Relaxed structures: Ga2CS

Biaxial strain was applied to Ga2CS in the (100) plane. Positive strain is tensile. Indices refer to the conventional cell of the ordered crystal (I-42d). The atoms and the rest of the lattice relaxed, so that the only stress is the imposed one.

Ga2CS (I-42d), relaxed in PBEsol+D3(BJ) (SIESTA):
{"group": "I-42d", "cell": {"a": 5.055, "c": 9.766}, "sites": [["C", "4a", 0, 0, 0], ["Ga", "8d", 0.1755, 0.75, 0.125], ["S", "4b", 0, 0, 0.5]]}

Ga2CS (I-42d), -1.2% biaxial strain in the (100) plane, relaxed in r2SCAN (our DFT code) (doubtful: two programs disagree under PBEsol):
{"group": "I2_12_12_1", "cell": {"a": 5.011, "b": 5.126, "c": 9.692}, "sites": [["C", "4c", 0, 0.25, 0.6257], ["Ga", "4a", 0.1765, 0.5, 0.75], ["Ga", "4b", 0.25, 0.0736, 0.5], ["S", "4c", 0, 0.25, 0.1243]]}

Ga2CS (I-42d), -1.2% biaxial strain in the (100) plane, relaxed in PBEsol (our DFT code) (doubtful: two programs disagree under PBEsol):
{"group": "I2_12_12_1", "cell": {"a": 4.997, "b": 5.115, "c": 9.669}, "sites": [["C", "4c", 0, 0.25, 0.6257], ["Ga", "4a", 0.177, 0.5, 0.75], ["Ga", "4b", 0.25, 0.0731, 0.5], ["S", "4c", 0, 0.25, 0.1242]]}

Ga2CS (I-42d), -1.2% biaxial strain in the (100) plane, relaxed in LDA (GPAW):
{"group": "I2_12_12_1", "cell": {"a": 4.994, "b": 5.116, "c": 9.693}, "sites": [["C", "4c", 0, 0.25, 0.6257], ["Ga", "4a", 0.1796, 0.5, 0.75], ["Ga", "4b", 0.25, 0.0706, 0.5], ["S", "4c", 0, 0.25, 0.1241]]}

Ga2CS (I-42d), -1.2% biaxial strain in the (100) plane, relaxed in PBEsol+D3(BJ) (SIESTA):
{"group": "I2_12_12_1", "cell": {"a": 4.995, "b": 5.113, "c": 9.649}, "sites": [["C", "4c", 0, 0.25, 0.6257], ["Ga", "4a", 0.176, 0.5, 0.75], ["Ga", "4b", 0.25, 0.0741, 0.5], ["S", "4c", 0, 0.25, 0.1242]]}

Ga2CS (I-42d), -2.4% biaxial strain in the (100) plane, relaxed in r2SCAN (our DFT code) (doubtful: two programs disagree under PBEsol):
{"group": "I2_12_12_1", "cell": {"a": 4.951, "b": 5.179, "c": 9.575}, "sites": [["C", "4c", 0, 0.25, 0.6263], ["Ga", "4a", 0.177, 0.5, 0.75], ["Ga", "4b", 0.25, 0.0732, 0.5], ["S", "4c", 0, 0.25, 0.1236]]}

Ga2CS (I-42d), -2.4% biaxial strain in the (100) plane, relaxed in PBEsol (our DFT code) (doubtful: two programs disagree under PBEsol):
{"group": "I2_12_12_1", "cell": {"a": 4.937, "b": 5.17, "c": 9.552}, "sites": [["C", "4c", 0, 0.25, 0.6264], ["Ga", "4a", 0.1775, 0.5, 0.75], ["Ga", "4b", 0.25, 0.0728, 0.5], ["S", "4c", 0, 0.25, 0.1234]]}

Ga2CS (I-42d), -2.4% biaxial strain in the (100) plane, relaxed in LDA (GPAW):
{"group": "I2_12_12_1", "cell": {"a": 4.934, "b": 5.176, "c": 9.575}, "sites": [["C", "4c", 0, 0.25, 0.6265], ["Ga", "4a", 0.1801, 0.5, 0.75], ["Ga", "4b", 0.25, 0.0703, 0.5], ["S", "4c", 0, 0.25, 0.1233]]}

Ga2CS (I-42d), -2.4% biaxial strain in the (100) plane, relaxed in PBEsol+D3(BJ) (SIESTA):
{"group": "I2_12_12_1", "cell": {"a": 4.934, "b": 5.169, "c": 9.532}, "sites": [["C", "4c", 0, 0.25, 0.6265], ["Ga", "4a", 0.1767, 0.5, 0.75], ["Ga", "4b", 0.25, 0.0737, 0.5], ["S", "4c", 0, 0.25, 0.1233]]}

Ga2CS (I-42d), -3.6% biaxial strain in the (100) plane, relaxed in r2SCAN (our DFT code) (doubtful: two programs disagree under PBEsol):
{"group": "I2_12_12_1", "cell": {"a": 4.89, "b": 5.231, "c": 9.457}, "sites": [["C", "4c", 0, 0.25, 0.627], ["Ga", "4a", 0.1775, 0.5, 0.75], ["Ga", "4b", 0.25, 0.0728, 0.5], ["S", "4c", 0, 0.25, 0.1228]]}

Ga2CS (I-42d), -3.6% biaxial strain in the (100) plane, relaxed in PBEsol (our DFT code) (doubtful: two programs disagree under PBEsol):
{"group": "I2_12_12_1", "cell": {"a": 4.876, "b": 5.224, "c": 9.435}, "sites": [["C", "4c", 0, 0.25, 0.6272], ["Ga", "4a", 0.178, 0.5, 0.75], ["Ga", "4b", 0.25, 0.0724, 0.5], ["S", "4c", 0, 0.25, 0.1226]]}

Ga2CS (I-42d), -3.6% biaxial strain in the (100) plane, relaxed in LDA (GPAW):
{"group": "I2_12_12_1", "cell": {"a": 4.873, "b": 5.235, "c": 9.457}, "sites": [["C", "4c", 0, 0.25, 0.6273], ["Ga", "4a", 0.1807, 0.5, 0.75], ["Ga", "4b", 0.25, 0.07, 0.5], ["S", "4c", 0, 0.25, 0.1224]]}

Ga2CS (I-42d), -3.6% biaxial strain in the (100) plane, relaxed in PBEsol+D3(BJ) (SIESTA):
{"group": "I2_12_12_1", "cell": {"a": 4.873, "b": 5.224, "c": 9.414}, "sites": [["C", "4c", 0, 0.25, 0.6273], ["Ga", "4a", 0.1773, 0.5, 0.75], ["Ga", "4b", 0.25, 0.0733, 0.5], ["S", "4c", 0, 0.25, 0.1225]]}

Ga2CS (I-42d), -3.6% biaxial strain in the (100) plane, other dimensions held, relaxed in r2SCAN (our DFT code) (doubtful: two programs disagree under PBEsol):
{"group": "I2_12_12_1", "cell": {"a": 4.89, "b": 5.072, "c": 9.457}, "sites": [["C", "4c", 0, 0.25, 0.6261], ["Ga", "4a", 0.1783, 0.5, 0.75], ["Ga", "4b", 0.25, 0.0717, 0.5], ["S", "4c", 0, 0.25, 0.1238]]}

Ga2CS (I-42d), -3.6% biaxial strain in the (100) plane, other dimensions held, relaxed in PBEsol (our DFT code) (doubtful: two programs disagree under PBEsol):
{"group": "I2_12_12_1", "cell": {"a": 4.876, "b": 5.058, "c": 9.435}, "sites": [["C", "4c", 0, 0.25, 0.6262], ["Ga", "4a", 0.1788, 0.5, 0.75], ["Ga", "4b", 0.25, 0.0714, 0.5], ["S", "4c", 0, 0.25, 0.1237]]}

Ga2CS (I-42d), -3.6% biaxial strain in the (100) plane, other dimensions held, relaxed in LDA (GPAW):
{"group": "I2_12_12_1", "cell": {"a": 4.873, "b": 5.055, "c": 9.457}, "sites": [["C", "4c", 0, 0.25, 0.6262], ["Ga", "4a", 0.1814, 0.5, 0.75], ["Ga", "4b", 0.25, 0.0689, 0.5], ["S", "4c", 0, 0.25, 0.1236]]}

Ga2CS (I-42d), -3.6% biaxial strain in the (100) plane, other dimensions held, relaxed in PBEsol+D3(BJ) (SIESTA):
{"group": "I2_12_12_1", "cell": {"a": 4.873, "b": 5.055, "c": 9.414}, "sites": [["C", "4c", 0, 0.25, 0.6262], ["Ga", "4a", 0.1781, 0.5, 0.75], ["Ga", "4b", 0.25, 0.0724, 0.5], ["S", "4c", 0, 0.25, 0.1236]]}
